Computed properties of Ba8Ca (I4/mmm)

The starting structure is a calculated one from the Alexandria database (agm003268315).

The geometry is from r2SCAN (our DFT code, 500 eV cutoff) under symmetry constraints. Single-point runs followed with the hybrid HSE06 (our DFT code). Values from PBEsol (our DFT code) and the machine-learned potential PET-MAD-S 1.6 follow a separate relaxation.

Computing times, on virtual CPUs of a shared AMD EPYC server
Method | k-points | One run
r2SCAN (our DFT code) | 5×5×5 | 84 s on 1 CPU
r2SCAN (VASP) | 5×5×5 | not given
PBEsol (our DFT code) | 5×5×5 | 49 s on 1 CPU
r2SCAN+rVV10 (our DFT code) | 5×5×5 | 35 s on 2 CPUs
HSE06 (our DFT code) | 5×5×5 | 1.8 min on 8 CPUs
HSE12s (our DFT code) | 5×5×5 | 2 min on 8 CPUs
PET-MAD-S 1.6 | n/a | under 1 s on 1 CPU
One run is the wall time to compute the 9-atom cell from scratch, at fixed geometry with those k-points, plus any analysis of its bands, orbitals and charges, which differs between methods.

HSE06 tends to make a metal's bands too wide and its moments too large, so a GGA is often nearer to measurement. The density of states is a broadened average over interpolated bands, and can be 20% or more from the value at the Fermi level itself.

The crystal is tetragonal (I4/mmm). Its primitive cell in POSCAR format:
Ba8Ca
1.0
-6.616 6.616 3.2867
6.616 -6.616 3.2867
6.616 6.616 -3.2867
Ca Ba
1 8
Direct
0 0 0
0.3379 0.3379 0.6757
0.6621 0.6621 0.3243
0.3379 0.6621 0
0.6621 0.3379 0
0 0.3268 0.3268
0 0.6732 0.6732
0.3268 0 0.3268
0.6732 0 0.6732

At 0 K, PBEsol finds almost no stiffness against one strain. In r2SCAN it is unstable against its elements.

Formation energy (eV/atom): r2SCAN gives 0.035, PBEsol gives 0.025, PET-MAD-S 1.6 gives 0.032
Volume per atom (Å³): r2SCAN gives 63.94, PBEsol gives 56.47, PET-MAD-S 1.6 gives 62.42
Bulk modulus (GPa): PET-MAD-S 1.6 gives 8
Density of states at E_F (states/eV per atom): r2SCAN gives 1.48, HSE06 gives 1.14, PBEsol gives 1.65
Highest phonon at Γ (cm⁻¹): PBEsol gives 99, PET-MAD-S 1.6 gives 105

It has no band gap in r2SCAN, and the states at the Fermi level are mainly Ba d. It has none in HSE06 or HSE12s either.